Relaxed structures: TaVC

In TaVC, every V atom was replaced by Ti or Nb. Each began in the structure of TaVC, and the atoms and the lattice relaxed within its symmetry.

TaTiC (P3m1), held on the lattice of TaVC, relaxed in r2SCAN (our DFT code):
{"group": "P3m1", "cell": {"a": 3.01, "c": 4.724}, "sites": [["C", "1a", 0, 0, 0.9939], ["Ta", "1b", "1/3", "2/3", 0.259], ["Ti", "1c", "2/3", "1/3", 0.7471]]}

TaTiC (P3m1), held on the lattice of TaVC, relaxed in PBEsol (our DFT code):
{"group": "P3m1", "cell": {"a": 2.995, "c": 4.698}, "sites": [["C", "1a", 0, 0, 0.9931], ["Ta", "1b", "1/3", "2/3", 0.2592], ["Ti", "1c", "2/3", "1/3", 0.7477]]}

TaTiC (P3m1), held on the lattice of TaVC, relaxed in PBE (CP2K):
{"group": "P3m1", "cell": {"a": 3.02, "c": 4.729}, "sites": [["C", "1a", 0, 0, 0.9947], ["Ta", "1b", "1/3", "2/3", 0.2571], ["Ti", "1c", "2/3", "1/3", 0.7482]]}
